Crystal record: Pb2HgZnTe4 (Pmm2)

Pb2HgZnTe4 was built from Cd2HgZnTe4 (Pmm2; itself made from CdZnSe2 by substitution) by replacing Cd by Pb.

HSE06: hybrid DFT (our DFT code), gave the structure
r2SCAN: meta-GGA DFT (our DFT code), relaxed for itself
PBEsol+U+SOC: plane-wave DFT (VASP; U = 7.5 eV on Zn d), at the HSE06 geometry
PET-OMAD-S: machine-learned potential, relaxed for itself

Computing times, on virtual CPUs of a shared AMD EPYC server
Method | k-points | One run
HSE06 (our DFT code) | 5×3×4 | 75 s on 4 CPUs
r2SCAN (our DFT code) | 5×3×4 | 70 s on 1 CPU
PBEsol+U+SOC (VASP) | 5×3×4 | not given
r2SCAN+rVV10 (our DFT code) | 5×3×4 | 49 s on 1 CPU
B1WC (VASP) | 4×2×3 | not given
PET-OMAD-S | n/a | 1.5 s on 1 CPU
One run is the wall time to compute the 8-atom cell from scratch, at fixed geometry with those k-points, plus any analysis of its bands, orbitals and charges, which differs between methods. Semilocal runs correct the energies, forces and stresses of B1WC (VASP) for a coarse k-mesh, and a single run's time leaves them out.

A machine-learned potential finds that this structure, once disturbed, distorts and gains at least 64 meV per atom. A review of the runs doubts the highest phonon at Γ, band gap, volume per atom and formation energy from r2SCAN+rVV10 (our DFT code) and PET-OMAD-S, as this method may have relaxed the cell to another structure than the given one.

The crystal is orthorhombic (Pmm2). Its primitive cell in POSCAR format:
Pb2HgZnTe4
1.0
4.6952 0 0
0 9.3863 0
0 0 7.166
Zn Pb Te Hg
1 2 4 1
Direct
0.5 0.5 0.4977
0 0.7401 0.9999
0 0.2599 0.9999
0.5 0.7398 0.2911
0 0 0.7286
0.5 0.2602 0.2911
0 0.5 0.6906
0.5 0 0.5012

Zn has 4 Te at 2.69 to 2.72 Å; Hg has 4 Te at 2.86 to 2.87 Å.

Band gap (eV): HSE06 gives 0.57, r2SCAN gives 0.16, PBEsol+U+SOC gives 0.00
Formation energy (eV/atom): HSE06 gives −0.288, r2SCAN gives −0.265, PET-OMAD-S gives −0.141
Volume per atom (Å³): HSE06 gives 39.48, r2SCAN gives 39.07, PET-OMAD-S gives 36.50
Highest TO phonon at Γ (cm⁻¹): HSE06 gives 148, r2SCAN gives 150, PET-OMAD-S gives 169

At 0 K, HSE06 finds no imaginary vibration at the zone centre, though PBEsol in our DFT code finds it unstable against strain.